Computed properties of AuNiS2 (C2/c)

This crystal was modelled from AuCoS2 (C2/c) by replacing Co by Ni.

PBEsol: plane-wave DFT (VASP), gave the structure
MACE-MPA-0: machine-learned potential, relaxed for itself

Computing times, on virtual CPUs of a shared Intel Xeon server
Method | k-points | One run
PBEsol (VASP) | 12×7×12 | not given
r2SCAN (GPAW) | 12×7×12 | 30 min on 8 CPUs
HSE06 (VASP) | 7×4×7 | not given
MACE-MPA-0 | n/a | under 1 s on 1 CPU
PBEsol+DMFT (w2dynamics) | 10×6×10 | not given
One run is the wall time to compute the 8-atom cell from scratch, at fixed geometry with those k-points, plus any analysis of its bands, orbitals and charges, which differs between methods. DMFT's k-points and times are for primitive cells, which can have fewer atoms, and one run covers its bands and all the iterations of its loop.

The properties listed below are for a state with no moment on Ni. The formation energy's elemental references include the S8 molecule. The density of states is a broadened average over interpolated bands, and can be 20% or more from the value at the Fermi level itself.

The crystal is monoclinic (C2/c). Its primitive cell in JSON:
{"lattice_angstrom": [[0.0, 3.3925, 0.0], [-1.7253, 0.0, 5.5171], [7.1022, -1.6963, -0.0817]], "species": ["S", "S", "S", "S", "Ni", "Ni", "Au", "Au"], "fractional": [[0.3836, 0.1048, 0.3263], [0.6164, 0.8952, 0.6737], [0.0573, 0.3952, 0.6737], [0.9427, 0.6048, 0.3263], [0.5, 0.5, 0.5], [0.0, 0.0, 0.5], [0.0, 0.5, 0.0], [0.0, 0.0, 0.0]]}

At 0 K, MACE-MPA-0 finds no imaginary vibration in a supercell of 64 atoms.

Method | Formation energy (eV/atom) | Volume per atom (Å³) | Bulk modulus (GPa) | Density of states at E_F (states/eV per atom)
PBEsol | −0.256 | 16.56 | n/a | 0.48
MACE-MPA-0 | −0.190 | 17.62 | 73 | n/a

It has no band gap in PBEsol, and the states at the Fermi level are mainly Ni d and S p. Dynamical mean-field theory (PBEsol+DMFT in w2dynamics; U = 8.5 eV and J = 0.93 eV on Ni d; a static U of 3 eV on S p) describes the paramagnet at 600 K. Such results depend on U and J, and some true Mott insulators stay metals. The paramagnet is a Fermi liquid. It has a mass enhancement of 1.4 and no large unscreened d moment.